Relaxed structures: Cd2Sn2AsSb3

In Cd2Sn2AsSb3, every Cd atom was replaced by Hg or Pb. Each began in the structure of Cd2Sn2AsSb3, and the atoms and the lattice relaxed within its symmetry.

Cd2Sn2AsSb3 (C2), relaxed in vdW-DF2 (VASP):
{"group": "C2", "cell": {"a": 14.854, "b": 6.755, "c": 6.724, "beta": 116.38}, "sites": [["As", "2b", 0, 0.7583, 0.5], ["Cd", "4c", 0.1195, 0.9999, 0.8564], ["Sb", "2a", 0, 0.2638, 0], ["Sb", "4c", 0.2497, 0.2644, 0.7541], ["Sn", "4c", 0.1219, 0.5227, 0.3814]]}

Cd2Sn2AsSb3 (C2), relaxed in LDA (SIESTA):
{"group": "C2", "cell": {"a": 14.063, "b": 6.36, "c": 6.323, "beta": 116.32}, "sites": [["As", "2b", 0, 0.7634, 0.5], ["Cd", "4c", 0.1183, 0.9995, 0.8549], ["Sb", "2a", 0, 0.2588, 0], ["Sb", "4c", 0.2496, 0.2641, 0.7608], ["Sn", "4c", 0.1224, 0.5233, 0.3819]]}

Hg2Sn2AsSb3 (C2), relaxed in PBEsol (VASP):
{"group": "C2", "cell": {"a": 14.19, "b": 6.423, "c": 6.411, "beta": 116.34}, "sites": [["As", "2b", 0, 0.7627, 0.5], ["Hg", "4c", 0.1198, 0.9999, 0.8568], ["Sb", "2a", 0, 0.2586, 0], ["Sb", "4c", 0.2498, 0.2644, 0.7575], ["Sn", "4c", 0.1215, 0.523, 0.3812]]}

Hg2Sn2AsSb3 (C2), relaxed in vdW-DF2 (VASP):
{"group": "C2", "cell": {"a": 14.909, "b": 6.802, "c": 6.786, "beta": 116.45}, "sites": [["As", "2b", 0, 0.7558, 0.5], ["Hg", "4c", 0.1204, 0.001, 0.8555], ["Sb", "2a", 0, 0.2631, 0], ["Sb", "4c", 0.2498, 0.7658, 0.2482], ["Sn", "4c", 0.1213, 0.5218, 0.38]]}

Hg2Sn2AsSb3 (C2), relaxed in LDA (SIESTA):
{"group": "C2", "cell": {"a": 14.077, "b": 6.323, "c": 6.344, "beta": 116.45}, "sites": [["As", "2b", 0, 0.7708, 0.5], ["Hg", "4c", 0.1206, 0.999, 0.8629], ["Sb", "2a", 0, 0.2573, 0], ["Sb", "4c", 0.2491, 0.2608, 0.7584], ["Sn", "4c", 0.1209, 0.5242, 0.3831]]}

Pb2Sn2AsSb3 (C2/m), relaxed in PBEsol (VASP):
{"group": "C2/m", "cell": {"a": 14.349, "b": 4.301, "c": 7.415, "beta": 100.24}, "sites": [["As", "2c", 0, 0, 0.5], ["Pb", "4i", 0.128, 0, 0.8619], ["Sb", "2b", 0, 0.5, 0], ["Sb", "4i", 0.241, 0, 0.27], ["Sn", "4i", 0.1133, 0.5, 0.3868]]}

Pb2Sn2AsSb3 (C2/m), relaxed in vdW-DF2 (VASP):
{"group": "C2/m", "cell": {"a": 15.197, "b": 4.57, "c": 7.916, "beta": 100.56}, "sites": [["As", "2c", 0, 0, 0.5], ["Pb", "4i", 0.1263, 0, 0.8606], ["Sb", "2b", 0, 0.5, 0], ["Sb", "4i", 0.2431, 0, 0.2688], ["Sn", "4i", 0.1153, 0.5, 0.3867]]}

Pb2Sn2AsSb3 (C2/m), relaxed in LDA (SIESTA):
{"group": "C2/m", "cell": {"a": 14.247, "b": 4.287, "c": 7.405, "beta": 100.22}, "sites": [["As", "2c", 0, 0, 0.5], ["Pb", "4i", 0.1274, 0, 0.8627], ["Sb", "2b", 0, 0.5, 0], ["Sb", "4i", 0.2415, 0, 0.2669], ["Sn", "4i", 0.1148, 0.5, 0.3857]]}

Pb2Sn2AsSb3 (C2), held on the lattice of Cd2Sn2AsSb3, relaxed in r2SCAN (VASP):
{"group": "C2", "cell": {"a": 14.218, "b": 6.482, "c": 6.451, "beta": 116.45}, "sites": [["As", "2b", 0, 0.675, 0.5], ["Pb", "4c", 0.135, 0.0079, 0.7489], ["Sb", "2a", 0, 0.1637, 0], ["Sb", "4c", 0.191, 0.8811, 0.2508], ["Sn", "4c", 0.1216, 0.4897, 0.3413]]}

Pb2Sn2AsSb3 (C2), held on the lattice of Cd2Sn2AsSb3, relaxed in PBEsol (VASP):
{"group": "C2", "cell": {"a": 14.146, "b": 6.434, "c": 6.402, "beta": 116.37}, "sites": [["As", "2b", 0, 0.6739, 0.5], ["Pb", "4c", 0.1345, 0.0124, 0.7323], ["Sb", "2a", 0, 0.1539, 0], ["Sb", "4c", 0.1917, 0.8845, 0.2448], ["Sn", "4c", 0.1217, 0.4872, 0.3357]]}

Pb2Sn2AsSb3 (C2), held on the lattice of Cd2Sn2AsSb3, relaxed in vdW-DF2 (VASP):
{"group": "C2", "cell": {"a": 14.866, "b": 6.754, "c": 6.722, "beta": 116.38}, "sites": [["As", "2b", 0, 0.6802, 0.5], ["Pb", "4c", 0.1346, 0.0064, 0.7471], ["Sb", "2a", 0, 0.1469, 0], ["Sb", "4c", 0.1927, 0.8838, 0.2423], ["Sn", "4c", 0.1201, 0.4943, 0.3368]]}

Pb2Sn2AsSb3 (C2), held on the lattice of Cd2Sn2AsSb3, relaxed in LDA (SIESTA):
{"group": "C2", "cell": {"a": 14.067, "b": 6.361, "c": 6.324, "beta": 116.32}, "sites": [["As", "2b", 0, 0.6669, 0.5], ["Pb", "4c", 0.1323, 0.0153, 0.723], ["Sb", "2a", 0, 0.1472, 0], ["Sb", "4c", 0.1969, 0.8867, 0.2406], ["Sn", "4c", 0.1214, 0.4889, 0.3245]]}
